Relaxed structures: Ta2S5

In Ta2S5, every S atom was replaced by O, Se or Te. Each began in the structure of Ta2S5, and the atoms and the lattice relaxed within its symmetry.

Ta2Se5 (I4/mmm), held on the lattice of Ta2S5, relaxed in PBE (VASP):
{"group": "I4/mmm", "cell": {"a": 6.502, "c": 11.383}, "sites": [["Se", "2a", 0, 0, 0], ["Se", "8f", 0.25, 0.25, 0.25], ["Ta", "4e", 0, 0, 0.2021]]}
